Relaxed structures: Mg2Ti3O8

Films of Mg2Ti3O8 with (100) faces were cut to different thicknesses. Each has the bulk's composition, and bare surfaces. Indices refer to the conventional cell of the ordered crystal (C2/m). The in-plane lattice was held at the bulk's, and all atoms relaxed.

Mg2Ti3O8 (C2/m), relaxed in PBE (GPAW):
{"group": "C2/m", "cell": {"a": 10.41, "b": 5.972, "c": 4.975, "beta": 110.5}, "sites": [["Mg", "4i", 0.2237, 0.5, 0.6498], ["O", "4i", 0.105, 0.5, 0.9175], ["O", "4i", 0.1075, 0, 0.9146], ["O", "8j", 0.1154, 0.2255, 0.4026], ["Ti", "2c", 0, 0, 0.5], ["Ti", "4g", 0, 0.2668, 0]]}

The (100) surface of Mg2Ti3O8 (C2/m), 4.9 Å film, relaxed in PBE (GPAW):
13
Lattice="4.9747 0 0 0 5.9721 0 0 0 17.3602" pbc="T T F"
Mg 4.314 0 7.063
O 1.188 0 7.546
O 3.453 1.597 7.602
O 3.453 4.375 7.602
O 1.002 2.986 7.678
Ti 1.84 1.47 8.68
Ti 4.327 2.986 8.68
Ti 1.84 4.502 8.68
O 2.678 2.986 9.682
O 2.491 0 9.814
O 0.227 1.597 9.758
O 0.227 4.375 9.758
Mg 4.34 0 10.297

The (100) surface of Mg2Ti3O8 (C2/m), 9.7 Å film, relaxed in PBE (GPAW):
26
Lattice="4.9747 0 0 0 5.9721 0 0 0 22.2298" pbc="T T F"
Mg 0.144 0 7.281
O 4.212 1.617 7.545
O 4.212 4.355 7.545
O 1.991 0 7.726
O 1.855 2.986 7.769
Ti 0.102 2.986 8.386
Ti 2.614 1.442 8.882
Ti 2.614 4.53 8.882
O 3.468 0 9.795
O 3.62 2.986 9.752
O 1.027 1.598 9.862
O 1.027 4.374 9.862
Mg 0.218 0 10.915
Mg 0.327 2.986 11.315
O 4.492 1.388 12.368
O 2.051 2.986 12.435
O 4.492 4.584 12.368
O 1.899 0 12.478
Ti 2.905 1.544 13.348
Ti 2.905 4.428 13.348
Ti 0.443 0 13.844
O 3.664 0 14.461
O 3.529 2.986 14.504
O 1.307 1.369 14.685
O 1.307 4.603 14.685
Mg 0.401 2.986 14.949

The (100) surface of Mg2Ti3O8 (C2/m), 14.6 Å film, relaxed in PBE (GPAW):
39
Lattice="4.9747 0 0 0 5.9721 0 0 0 27.0994" pbc="T T F"
Mg 4.297 0 7.214
O 1.196 0 7.538
O 3.456 1.647 7.566
O 3.456 4.325 7.566
O 1.001 2.986 7.656
Ti 4.344 2.986 8.589
Ti 1.859 1.434 8.671
Ti 1.859 4.538 8.671
O 2.665 0 9.666
O 2.65 2.986 9.716
O 0.276 1.602 9.778
O 0.276 4.37 9.778
Mg 4.406 0 10.872
Mg 1.113 2.986 11.356
O 0.286 1.349 12.424
O 0.286 4.624 12.424
O 2.862 0 12.501
O 2.887 2.986 12.523
Ti 1.192 0 13.55
Ti 3.679 1.596 13.55
Ti 3.679 4.376 13.55
O 4.497 0 14.599
O 4.472 2.986 14.576
O 2.098 1.349 14.675
O 2.098 4.624 14.675
Mg 1.271 2.986 15.743
Mg 2.953 0 16.227
O 2.108 1.602 17.321
O 2.108 4.37 17.321
O 4.694 0 17.433
O 4.709 2.986 17.384
Ti 0.525 1.434 18.429
Ti 0.525 4.538 18.429
Ti 3.015 2.986 18.511
O 1.384 2.986 19.443
O 3.903 1.647 19.533
O 3.903 4.325 19.533
O 1.189 0 19.561
Mg 3.062 0 19.885
